Relaxed structures: Ge5Sn3

The amount of In in Ge5Sn3 was varied, by putting it in place of one Sn atom (site 3 of 3) in cells of 32 and 16 atoms. In each cell the atoms and the lattice relaxed.

In substituting for Sn (site 3 of 3) in Ge5Sn3 (P3m1), 8.33% In, relaxed in PBE (GPAW):
{"group": "P3m1", "cell": {"a": 8.607, "c": 14.153}, "sites": [["Ge", "1b", "1/3", "2/3", 0.1533], ["Ge", "1b", "1/3", "2/3", 0.3302], ["Ge", "1c", "2/3", "1/3", 0.0982], ["Ge", "1c", "2/3", "1/3", 0.5879], ["Ge", "1c", "2/3", "1/3", 0.9214], ["Ge", "3d", 0.1643, 0.3286, 0.9237], ["Ge", "3d", 0.1657, 0.3313, 0.5856], ["Ge", "3d", 0.1674, 0.3349, 0.0989], ["Ge", "3d", 0.3335, 0.1667, 0.152], ["Ge", "3d", 0.3339, 0.1669, 0.3302], ["In", "1a", 0, 0, 0.855], ["Sn", "1a", 0, 0, 0.6556], ["Sn", "1c", "2/3", "1/3", 0.3987], ["Sn", "3d", 0.0017, 0.5008, 0.6539], ["Sn", "3d", 0.0041, 0.502, 0.8581], ["Sn", "3d", 0.1669, 0.3337, 0.3975]]}

In substituting for Sn (site 3 of 3) in Ge5Sn3 (P3m1), 16.7% In, relaxed in PBE (GPAW):
16
Lattice="4.2856 0 0 -2.1428 3.7114 0 0 0 28.5252" pbc="T T T"
Ge 0 0 1.383
Ge 0 2.474 2.15
Ge 0 2.474 4.662
Sn 0 0 5.66
Ge 0 0 8.315
Sn 2.143 1.237 9.341
In 2.143 1.237 12.217
Ge 0 0 13.224
Ge 0 0 15.688
Ge 0 2.474 16.48
Ge 0 2.474 19.004
Sn 0 0 19.965
Ge 0 0 22.637
Sn 2.143 1.237 23.59
Sn 2.143 1.237 26.466
Ge 0 0 27.419
